Relaxed structures: In2AlPAs2

Films of In2AlPAs2 with (010) faces were cut to different thicknesses. Each has the bulk's composition, and bare surfaces. Indices refer to the conventional cell of the ordered crystal (Imm2). The in-plane lattice was held at the bulk's, and all atoms relaxed.

In2AlPAs2 (Imm2), relaxed in r2SCAN (VASP):
{"group": "Imm2", "cell": {"a": 4.15, "b": 12.515, "c": 5.888}, "sites": [["Al", "2b", 0, 0.5, 0.7403], ["As", "4d", 0, 0.3417, 0.9851], ["In", "4d", 0, 0.1605, 0.7561], ["P", "2a", 0, 0, 0.0273]]}

In2AlPAs2 (Imm2), relaxed in PBEsol (VASP):
{"group": "Imm2", "cell": {"a": 4.146, "b": 12.485, "c": 5.868}, "sites": [["Al", "2b", 0, 0.5, 0.7394], ["As", "4d", 0, 0.3413, 0.9857], ["In", "4d", 0, 0.1603, 0.7562], ["P", "2a", 0, 0, 0.0267]]}

The (010) surface of In2AlPAs2 (Imm2), 6.2 Å film, relaxed in r2SCAN (VASP):
6
Lattice="5.8898 0 0 0 4.1489 0 0 0 17.0004" pbc="T T F"
As 0.12 0 6.263
In 4.575 2.074 6.839
Al 1.265 0 8.5
P 2.598 2.074 8.5
In 4.575 2.074 10.161
As 0.12 0 10.737

The (010) surface of In2AlPAs2 (Imm2), 6.2 Å film, relaxed in PBEsol (VASP):
6
Lattice="5.8695 0.0005 0 0.0003 4.1454 0 0 0 17.0004" pbc="T T F"
As 0.123 0 6.251
In 4.567 2.073 6.862
Al 1.244 0 8.5
P 2.582 2.073 8.5
In 4.567 2.073 10.138
As 0.123 0 10.75

The (010) surface of In2AlPAs2 (Imm2), 12.5 Å film, relaxed in r2SCAN (VASP):
12
Lattice="5.8898 0 0 0 4.1489 0 0 0 23.2357" pbc="T T F"
As 0.173 0 6.247
In 4.709 2.074 6.981
Al 1.42 0 8.371
P 2.687 2.074 8.509
As 5.885 0 10.408
In 4.268 2.074 10.566
In 1.323 0 12.67
As 2.94 2.074 12.828
P 5.632 0 14.727
Al 4.365 2.074 14.865
In 1.764 0 16.255
As 3.117 2.074 16.988

The (010) surface of In2AlPAs2 (Imm2), 12.5 Å film, relaxed in PBEsol (VASP):
12
Lattice="5.8695 0.0005 0 0.0003 4.1454 0 0 0 23.2357" pbc="T T F"
As 0.169 0 6.248
In 4.708 2.073 7.032
Al 1.415 0 8.374
P 2.674 2.073 8.526
As 5.859 0 10.409
In 4.25 2.073 10.572
In 1.315 0 12.664
As 2.925 2.073 12.827
P 5.609 0 14.709
Al 4.349 2.073 14.861
In 1.774 0 16.204
As 3.104 2.073 16.988

The (010) surface of In2AlPAs2 (Imm2), 18.7 Å film, relaxed in r2SCAN (VASP):
18
Lattice="5.8898 0 0 0 4.1489 0 0 0 29.4711" pbc="T T F"
As 0.207 0 6.238
In 4.738 2.074 6.958
Al 1.447 0 8.369
P 2.717 2.074 8.487
As 0.04 0 10.419
In 4.313 2.074 10.526
In 1.359 0 12.704
As 2.958 2.074 12.772
P 5.67 0 14.736
Al 4.417 2.074 14.736
As 2.958 2.074 16.7
In 1.359 0 16.767
In 4.313 2.074 18.945
As 0.04 0 19.053
P 2.717 2.074 20.984
Al 1.447 0 21.102
In 4.738 2.074 22.513
As 0.207 0 23.233

The (010) surface of In2AlPAs2 (Imm2), 18.7 Å film, relaxed in PBEsol (VASP):
18
Lattice="5.8695 0.0005 0 0.0003 4.1454 0 0 0 29.4711" pbc="T T F"
As 0.205 0 6.25
In 4.738 2.073 7.017
Al 1.441 0 8.384
P 2.704 2.073 8.512
As 0.035 0 10.433
In 4.296 2.073 10.539
In 1.352 0 12.71
As 2.942 2.073 12.776
P 5.656 0 14.736
Al 4.41 2.073 14.736
As 2.942 2.073 16.696
In 1.352 0 16.761
In 4.296 2.073 18.932
As 0.035 0 19.038
P 2.704 2.073 20.959
Al 1.441 0 21.087
In 4.738 2.073 22.454
As 0.205 0 23.222
